Crystal record: La2AlPt3 (R-3m)

La2AlPt3 was built from LaAl2 (Fd-3m) by replacing 75% of the Al by Pt in an ordered pattern.

We optimised the atoms and lattice with plane-wave PBEsol in GPAW, keeping the symmetry. For comparison we relaxed it with the machine-learned potential PET-OMat-S.

Computing times, on virtual CPUs of a shared server
Method | k-points | One run
PBEsol (GPAW) | 8×8×8 | 7 min on 6 CPUs
PET-OMat-S | n/a | under 1 s on 1 CPU
One run is the wall time to compute the 6-atom cell from scratch, at fixed geometry with those k-points, plus any analysis of its bands, orbitals and charges, which differs between methods.

The density of states is a broadened average over interpolated bands, and can be 20% or more from the value at the Fermi level itself.

{"space_group": "R-3m (No. 166, hexagonal axes)", "abc_angstrom": [5.655, 5.655, 12.657], "angles": [90, 90, 120], "sites": [["Pt", "9d", 0, 0.5, 0.5], ["Al", "3a", 0, 0, 0], ["La", "6c", 0, 0, 0.3787]]}

Property | Method and value
Formation energy (eV/atom) | PBEsol gives −1.037, PET-OMat-S gives −1.073
Volume per atom (Å³) | PBEsol gives 19.47, PET-OMat-S gives 20.26
Bulk modulus (GPa) | PET-OMat-S gives 118
Density of states within 0.4 eV of E_F (states/eV per atom) | PBEsol gives 0.62

It has no band gap in PBEsol.

At 0 K, PET-OMat-S finds no imaginary vibration in a supercell of 48 atoms. Its PBEsol energy of mixing from LaAl2 and LaPt2 in the Fd-3m structure is −119 meV/atom.